Crystal record: MgVAsP (P-6m2)

MgVAsP was built from MgVAs2 (P63/mmc; itself made from MgMoN2 by substitution) by making a 2 + 2 superlattice of As and P (0001) planes (on the ordered crystal's own axes).

How was it computed?
The geometry is from PBE (VASP, 500 eV cutoff) under symmetry constraints. Single-point runs followed with r2SCAN (VASP). Values from the machine-learned potential PET-OMat-S follow a separate relaxation.

Computing times, on virtual CPUs of a shared server
Method | k-points | One run
PBE (VASP) | 12×12×3 | 3.9 min on 2 CPUs
r2SCAN (VASP) | 12×12×3 | 8.9 min on 2 CPUs
PET-OMat-S | n/a | under 1 s on 1 CPU
One run is the wall time to compute the 8-atom cell from scratch, at fixed geometry with those k-points, plus any analysis of its bands, orbitals and charges, which differs between methods.

The formation energy's elemental references include orthorhombic P. The spins were started parallel, and another order may lie lower.

What does the calculation predict?
Property | PBE | PET-OMat-S | r2SCAN
Formation energy (eV/atom) | −0.434 | −0.421 | n/a
Spin moment per atom (μB) | 0.17 | n/a | 0.21
Volume per atom (Å³) | 17.14 | 17.01 | n/a
Bulk modulus (GPa) | n/a | 88 | n/a

It has no band gap in PBE, and the states at the Fermi level are mainly V d. All-electron revPBE in the program FLEUR disagrees on the spin moment per atom, giving 0.00 μB.

What is known of its stability?
At 0 K, PET-OMat-S finds no imaginary vibration in a supercell of 32 atoms.

Where are the atoms?
The crystal is hexagonal (P-6m2). Its primitive cell in fractional coordinates:
a, b, c = 3.468, 3.468, 13.167 Å; α, β, γ = 90°, 90°, 120°
Mg 0 0 0.0134
Mg 0 0 0.4866
V 0.3333 0.6667 0.25
V 0.6667 0.3333 0.75
P 0.6667 0.3333 0.1441
P 0.6667 0.3333 0.3559
As 0.3333 0.6667 0.6331
As 0.3333 0.6667 0.8669